Relaxed structures: TiRu2Al

One point defect at a time was put into TiRu2Al: Al-on-Ti antisite; Ru vacancy. The perfect cell has 32 atoms. Its lattice was held, and the atoms relaxed.

A neutral Al-on-Ti antisite in TiRu2Al (P4/mmm), 32-atom cell, relaxed in r2SCAN (VASP):
{"group": "I4/mmm", "cell": {"a": 8.585, "c": 12.049}, "sites": [["Al", "2a", 0, 0, 0], ["Al", "4d", 0, 0.5, 0.25], ["Al", "4e", 0, 0, 0.2504], ["Al", "8f", 0.25, 0.25, 0.25], ["Ru", "16n", 0, 0.249, 0.1271], ["Ru", "16n", 0, 0.2501, 0.3735], ["Ti", "2b", 0, 0, 0.5], ["Ti", "4c", 0, 0.5, 0], ["Ti", "8h", 0.2467, 0.2467, 0]]}

A neutral Al-on-Ti antisite in TiRu2Al (P4/mmm), 32-atom cell, relaxed in PBEsol (VASP):
{"group": "I4/mmm", "cell": {"a": 8.537, "c": 11.993}, "sites": [["Al", "2a", 0, 0, 0], ["Al", "4d", 0, 0.5, 0.25], ["Al", "4e", 0, 0, 0.2505], ["Al", "8f", 0.25, 0.25, 0.25], ["Ru", "16n", 0, 0.2494, 0.1267], ["Ru", "16n", 0, 0.2499, 0.3741], ["Ti", "2b", 0, 0, 0.5], ["Ti", "4c", 0, 0.5, 0], ["Ti", "8h", 0.2469, 0.2469, 0]]}

A neutral Ru vacancy in TiRu2Al (P4/mmm), 32-atom cell, relaxed in r2SCAN (VASP):
{"group": "I4mm", "cell": {"a": 8.585, "c": 12.049}, "sites": [["Al", "8d", 0, 0.2509, 0.2494], ["Al", "8d", 0, 0.2516, 0.7501], ["Ru", "2a", 0, 0, 0.1267], ["Ru", "2a", 0, 0, 0.3776], ["Ru", "2a", 0, 0, 0.6286], ["Ru", "4b", 0, 0.5, 0.1236], ["Ru", "4b", 0, 0.5, 0.3728], ["Ru", "8c", 0.2494, 0.2494, 0.6274], ["Ru", "8c", 0.2495, 0.2495, 0.8731], ["Ti", "8d", 0, 0.2473, 0.9989], ["Ti", "8d", 0, 0.2513, 0.5012]]}
